Relaxed structures: BiVO4

In BiVO4, a fraction x of the V atoms was replaced by Sb. Every composition used one cell of 12 atoms with 2 of these sites, and the atoms and the lattice relaxed.

BiVO4 (I41/a), relaxed in vdW-DF3-opt1 (Quantum ESPRESSO):
{"group": "I4_1/a", "origin": 2, "cell": {"a": 5.118, "c": 11.605}, "sites": [["Bi", "4b", 0, 0.25, 0.625], ["O", "16f", 0.1401, 0.0005, 0.2044], ["V", "4a", 0, 0.25, 0.125]]}

BiVO4 (I41/a), relaxed in HSEsol+SOC (our DFT code):
{"group": "I4_1/a", "origin": 2, "cell": {"a": 5.071, "c": 11.512}, "sites": [["Bi", "4b", 0, 0.25, 0.625], ["O", "16f", 0.1385, 0.4985, 0.2036], ["V", "4a", 0, 0.25, 0.125]]}

BiVO4 (I41/a), relaxed in PBEsol+U (SIESTA):
{"group": "I4_1/a", "origin": 2, "cell": {"a": 5.138, "c": 11.636}, "sites": [["Bi", "4b", 0, 0.25, 0.625], ["O", "16f", 0.1412, 0.4991, 0.2049], ["V", "4a", 0, 0.25, 0.125]]}

Bi2VSbO8 (I-4), relaxed in r2SCAN (our DFT code):
{"group": "I-4", "cell": {"a": 5.244, "c": 11.535}, "sites": [["Bi", "2a", 0, 0, 0], ["Bi", "2d", 0, 0.5, 0.75], ["O", "8g", 0.1567, 0.27, 0.1691], ["O", "8g", 0.1583, 0.7338, 0.5835], ["Sb", "2b", 0, 0, 0.5], ["V", "2c", 0, 0.5, 0.25]]}

Bi2VSbO8 (I-4), relaxed in PBEsol (our DFT code):
{"group": "I-4", "cell": {"a": 5.236, "c": 11.472}, "sites": [["Bi", "2a", 0, 0, 0], ["Bi", "2c", 0, 0.5, 0.25], ["O", "8g", 0.1592, 0.2287, 0.4182], ["O", "8g", 0.161, 0.7668, 0.8347], ["Sb", "2d", 0, 0.5, 0.75], ["V", "2b", 0, 0, 0.5]]}

Bi2VSbO8 (I-4), relaxed in vdW-DF3-opt1 (Quantum ESPRESSO):
{"group": "I-4", "cell": {"a": 5.248, "c": 11.507}, "sites": [["Bi", "2a", 0, 0, 0], ["Bi", "2d", 0, 0.5, 0.75], ["O", "8g", 0.1592, 0.2711, 0.1681], ["O", "8g", 0.1616, 0.7326, 0.585], ["Sb", "2b", 0, 0, 0.5], ["V", "2c", 0, 0.5, 0.25]]}

Bi2VSbO8 (I-4), relaxed in HSE06 (our DFT code):
{"group": "I-4", "cell": {"a": 5.234, "c": 11.539}, "sites": [["Bi", "2a", 0, 0, 0], ["Bi", "2c", 0, 0.5, 0.25], ["O", "8g", 0.1553, 0.2289, 0.4198], ["O", "8g", 0.1566, 0.767, 0.8327], ["Sb", "2d", 0, 0.5, 0.75], ["V", "2b", 0, 0, 0.5]]}

Bi2VSbO8 (I-4), relaxed in HSEsol+SOC (our DFT code):
{"group": "I-4", "cell": {"a": 5.196, "c": 11.402}, "sites": [["Bi", "2a", 0, 0, 0], ["Bi", "2d", 0, 0.5, 0.75], ["O", "8g", 0.158, 0.2726, 0.1687], ["O", "8g", 0.1586, 0.7335, 0.5837], ["Sb", "2b", 0, 0, 0.5], ["V", "2c", 0, 0.5, 0.25]]}

Bi2VSbO8 (I-4), relaxed in PBEsol+U (SIESTA):
{"group": "I-4", "cell": {"a": 5.273, "c": 11.472}, "sites": [["Bi", "2a", 0, 0, 0], ["Bi", "2d", 0, 0.5, 0.75], ["O", "8g", 0.1637, 0.2744, 0.1665], ["O", "8g", 0.1672, 0.7355, 0.5875], ["Sb", "2b", 0, 0, 0.5], ["V", "2c", 0, 0.5, 0.25]]}

BiSbO4 (I41/a), unstable to distortion according to a learned potential, relaxed in r2SCAN (our DFT code):
{"group": "I4_1/a", "origin": 2, "cell": {"a": 5.334, "c": 11.491}, "sites": [["Bi", "4b", 0, 0.25, 0.625], ["O", "16f", 0.1756, 0.0032, 0.212], ["Sb", "4a", 0, 0.25, 0.125]]}

BiSbO4 (I41/a), unstable to distortion according to a learned potential, relaxed in HSEsol+SOC (our DFT code):
{"group": "I4_1/a", "origin": 2, "cell": {"a": 5.287, "c": 11.334}, "sites": [["Bi", "4b", 0, 0.25, 0.625], ["O", "16f", 0.1774, 0.4951, 0.2128], ["Sb", "4a", 0, 0.25, 0.125]]}

BiSbO4 (I41/a), unstable to distortion according to a learned potential, relaxed in PBEsol+U (SIESTA):
{"group": "I4_1/a", "origin": 2, "cell": {"a": 5.374, "c": 11.305}, "sites": [["Bi", "4b", 0, 0.25, 0.625], ["O", "16f", 0.1904, 0.0099, 0.2186], ["Sb", "4a", 0, 0.25, 0.125]]}
